Computed properties of SrAl2Ag (P4/mmm)

This crystal was derived from SrMg2Ag (P4/mmm; itself made from MgAg by substitution) by replacing Mg by In, then replacing In by Al.

The geometry is from PBEsol (420 eV cutoff) under symmetry constraints. Values from the machine-learned potential PET-OMat-S follow a separate relaxation.

Computing times, on virtual CPUs of a shared Intel Xeon (Granite Rapids) server
Method | k-points | One run
PBEsol | 11×11×5 | 10 s on 1 CPU
PET-OMat-S | n/a | under 1 s on 1 CPU
One run is the wall time to compute the 4-atom cell from scratch, at fixed geometry with those k-points, plus any analysis of its bands, orbitals and charges, which differs between methods.

A machine-learned potential finds that this structure, once disturbed, distorts and gains at least 40 meV per atom. The density of states is a broadened average over interpolated bands, and can be 20% or more from the value at the Fermi level itself. The Fermi velocity is from interpolated bands, which at times puts it 10 to 20% too low.

data_SrAl2Ag
_symmetry_space_group_name_H-M 'P4/mmm'
_symmetry_Int_Tables_number 123
_cell_length_a 3.314
_cell_length_b 3.314
_cell_length_c 7.754
_cell_angle_alpha 90
_cell_angle_beta 90
_cell_angle_gamma 90
loop_
_atom_site_label
_atom_site_fract_x
_atom_site_fract_y
_atom_site_fract_z
Al1 0.5 0.5 0.1923
Sr1 0 0 0.5
Ag1 0 0 0

Property | PBEsol | PET-OMat-S
Formation energy (eV/atom) | −0.106 | −0.076
Volume per atom (Å³) | 21.30 | 22.30
Bulk modulus (GPa) | 55 | 47
Density of states at E_F (states/eV per atom) | 0.32 | n/a
Shear modulus (GPa) | 28 | 23
Highest phonon at Γ (cm⁻¹) | 267 | 250
Mean Fermi velocity (10⁵ m/s) | 7.4 | n/a

It has no band gap in PBEsol.

At 0 K, PBEsol finds no imaginary vibration at the zone centre, though PET-OMat-S finds it unstable, with imaginary vibration in a supercell of 64 atoms (down to 45i cm⁻¹).